Relaxed structures: Pb3Zn2S5

One point defect at a time was put into Pb3Zn2S5: S vacancy (site 1 of 5); Pb vacancy (site 3 of 3); S-on-Pb antisite (site 3 of 3). The perfect cell has 30 atoms. Its lattice was held, and the atoms relaxed.

Pb3Zn2S5 (Cm), relaxed in r2SCAN:
{"group": "Cm", "cell": {"a": 6.916, "b": 3.993, "c": 17.95, "beta": 97.38}, "sites": [["Pb", "2a", 0.1305, 0, 0.9956], ["Pb", "2a", 0.2616, 0, 0.3879], ["Pb", "2a", 0.4997, 0.5, 0.6039], ["S", "2a", 0.0088, 0.5, 0.1316], ["S", "2a", 0.1377, 0.5, 0.5175], ["S", "2a", 0.2692, 0.5, 0.9116], ["S", "2a", 0.3778, 0, 0.7392], ["S", "2a", 0.4002, 0.5, 0.304], ["Zn", "2a", 0.2248, 0.5, 0.7803], ["Zn", "2a", 0.3558, 0.5, 0.1727]]}

A neutral S vacancy (site 1 of 5) in Pb3Zn2S5 (Cm), 30-atom cell, relaxed in r2SCAN:
29
Lattice="6.8537 0 0.9284 3.4268 -5.9897 0.4642 3.5319 1.9966 -17.4854" pbc="T T T"
Pb 6.352 -0.238 -16.963
Pb 10.167 -1.994 -16.403
Pb 13.21 -3.767 -15.991
S 7.449 -1.983 -15.234
S 10.832 -4.02 -14.779
S 10.845 0.032 -14.774
Zn 3.712 0.002 -13.442
Zn 7.105 -1.974 -12.983
Zn 10.566 -3.951 -12.52
S 4.73 -1.976 -12.46
S 8.169 -3.965 -12.038
S 8.165 0.03 -12.039
Pb 5.561 -4.001 -10.117
Pb 5.562 -0.002 -10.117
Pb 8.984 -2.003 -9.653
S 3.064 -0.007 -8.807
S 6.479 -1.996 -8.344
S 9.919 -3.996 -7.933
Pb 3.926 -1.992 -6.597
Pb 7.297 -3.997 -6.127
Pb 7.371 -0.047 -6.117
S 4.85 -0.006 -4.876
S 4.814 -4.013 -4.84
S 8.274 -2.036 -4.372
Zn 4.177 -0.692 -2.862
Zn 5.343 -3.995 -2.673
Zn 7.608 -1.321 -2.366
S 2.154 -0.003 -2.049
S 5.564 -1.99 -1.587

A neutral S vacancy (site 1 of 5) in Pb3Zn2S5 (Cm), 30-atom cell, relaxed in PBEsol:
29
Lattice="6.8065 0 0.922 3.4032 -5.9484 0.461 3.4767 1.9828 -17.137" pbc="T T T"
Pb 6.294 -0.222 -16.679
Pb 10.054 -1.982 -16.122
Pb 13.104 -3.759 -15.709
S 7.416 -1.969 -14.961
S 10.711 -4.037 -14.522
S 10.728 0.067 -14.513
Zn 3.66 0.015 -13.173
Zn 7.044 -1.956 -12.715
Zn 10.468 -3.928 -12.26
S 4.682 -1.956 -12.239
S 8.093 -3.933 -11.789
S 8.089 0.035 -11.789
Pb 5.501 -3.974 -9.921
Pb 5.506 -0.004 -9.924
Pb 8.908 -1.993 -9.46
S 3.025 -0.004 -8.62
S 6.42 -1.982 -8.16
S 9.829 -3.974 -7.74
Pb 3.89 -1.975 -6.468
Pb 7.227 -3.968 -6.004
Pb 7.315 -0.054 -5.992
S 4.81 0.002 -4.755
S 4.759 -3.986 -4.716
S 8.21 -2.031 -4.249
Zn 4.132 -0.698 -2.765
Zn 5.307 -3.969 -2.569
Zn 7.536 -1.302 -2.267
S 2.125 -0.005 -1.913
S 5.506 -1.975 -1.456

A neutral Pb vacancy (site 3 of 3) in Pb3Zn2S5 (Cm), 30-atom cell, relaxed in r2SCAN:
29
Lattice="6.8537 0 0.9284 3.4268 -5.9897 0.4642 3.5319 1.9966 -17.4854" pbc="T T T"
Pb 6.486 -0.002 -16.962
Pb 9.918 -2.002 -16.497
Pb 13.343 -4.001 -16.055
S 7.426 -2.011 -15.339
S 10.869 -3.999 -14.869
S 10.851 0.005 -14.872
Zn 3.677 0.004 -13.407
Zn 7.103 -2.008 -12.945
S 4.725 -1.982 -12.599
Zn 10.542 -3.996 -12.477
S 8.181 -3.996 -12.13
S 8.149 -0.023 -12.13
Pb 5.545 0.007 -9.966
Pb 8.975 -1.991 -9.501
S 3.087 -0.073 -8.708
S 6.537 -1.882 -8.222
S 9.818 -3.994 -7.796
Pb 3.938 -2.016 -6.618
Pb 7.331 -3.993 -6.159
Pb 7.37 0.032 -6.141
S 4.853 -3.991 -4.865
S 4.873 -0.002 -4.942
S 8.283 -1.989 -4.48
Zn 4.548 -0.003 -2.602
Zn 4.532 -4.001 -2.539
S 2.164 -0.009 -2.166
Zn 7.969 -1.996 -2.139
S 5.586 -1.997 -1.701
S 9.004 -3.994 -1.239

A neutral Pb vacancy (site 3 of 3) in Pb3Zn2S5 (Cm), 30-atom cell, relaxed in PBEsol:
29
Lattice="6.8065 0 0.922 3.4032 -5.9484 0.461 3.4767 1.9828 -17.137" pbc="T T T"
Pb 6.417 0.001 -16.653
Pb 9.825 -1.985 -16.192
Pb 13.226 -3.972 -15.755
S 7.347 -1.996 -15.029
S 10.769 -3.968 -14.561
S 10.75 0.008 -14.564
Zn 3.629 0.005 -13.132
Zn 7.032 -1.991 -12.674
S 4.665 -1.964 -12.305
Zn 10.445 -3.966 -12.208
S 8.1 -3.966 -11.84
S 8.066 -0.023 -11.843
Pb 5.494 0.002 -9.809
Pb 8.898 -1.981 -9.348
S 3.046 -0.066 -8.54
S 6.464 -1.893 -8.064
S 9.744 -3.968 -7.632
Pb 3.902 -2.005 -6.513
Pb 7.27 -3.967 -6.057
Pb 7.31 0.03 -6.035
S 4.813 -3.958 -4.76
S 4.821 -0.003 -4.835
S 8.219 -1.983 -4.375
Zn 4.495 -3.97 -2.466
Zn 4.507 -0.002 -2.527
Zn 7.908 -1.983 -2.067
S 2.138 -0.008 -2.074
S 5.539 -1.981 -1.612
S 8.933 -3.967 -1.153

A neutral S-on-Pb antisite (site 3 of 3) in Pb3Zn2S5 (Cm), 30-atom cell, relaxed in r2SCAN:
30
Lattice="6.8537 0 0.9284 3.4268 -5.9897 0.4642 3.5319 1.9966 -17.4854" pbc="T T T"
Pb 6.464 -0.034 -16.976
Pb 9.904 -2.038 -16.51
Pb 9.896 1.948 -16.546
S 7.406 -2.056 -15.383
S 10.848 -4.037 -14.877
S 10.83 -0.033 -14.88
Zn 7.022 -2.175 -13.066
Zn 10.465 -4.093 -12.561
S 4.659 -2.108 -12.602
Zn 10.501 -0.121 -12.556
S 8.064 -0.197 -12.247
S 8.105 -4.116 -12.135
Pb 5.691 -0.09 -10.191
S 5.315 -4.365 -9.882
Pb 8.867 -1.941 -9.761
S 2.932 0.284 -9.12
S 6.606 -1.752 -8.175
S 10.28 -3.997 -8.125
Pb 3.988 -1.866 -6.438
Pb 7.4 -3.854 -5.976
Pb 7.364 0.062 -5.968
S 4.971 -3.779 -4.825
S 4.876 0.098 -4.786
S 8.336 -1.918 -4.317
Zn 4.569 -3.928 -2.496
Zn 4.551 0.029 -2.472
S 2.163 0.048 -2.093
Zn 7.969 -1.962 -2.009
S 5.592 -1.96 -1.58
S 9.039 -3.958 -1.162

A neutral S-on-Pb antisite (site 3 of 3) in Pb3Zn2S5 (Cm), 30-atom cell, relaxed in PBEsol:
30
Lattice="6.8065 0 0.922 3.4032 -5.9484 0.461 3.4767 1.9828 -17.137" pbc="T T T"
Pb 6.398 -0.022 -16.665
Pb 9.817 -2.014 -16.202
Pb 9.807 1.945 -16.235
S 7.333 -2.032 -15.074
S 10.749 -3.998 -14.564
S 10.735 -0.024 -14.566
Zn 6.951 -2.155 -12.783
Zn 10.364 -4.061 -12.275
S 4.605 -2.092 -12.294
Zn 10.405 -0.12 -12.269
S 7.985 -0.19 -11.962
S 8.017 -4.08 -11.831
Pb 5.617 -0.09 -9.993
S 5.254 -4.34 -9.657
Pb 8.797 -1.943 -9.562
S 2.894 0.259 -8.887
S 6.523 -1.782 -8.017
S 10.164 -3.976 -7.902
Pb 3.953 -1.839 -6.379
Pb 7.362 -3.825 -5.918
Pb 7.303 0.058 -5.863
S 4.936 -3.749 -4.765
S 4.822 0.112 -4.7
S 8.29 -1.909 -4.231
Zn 4.533 -3.904 -2.459
Zn 4.511 0.026 -2.414
Zn 7.907 -1.953 -1.953
S 2.135 0.049 -2.025
S 5.543 -1.953 -1.523
S 8.973 -3.935 -1.099
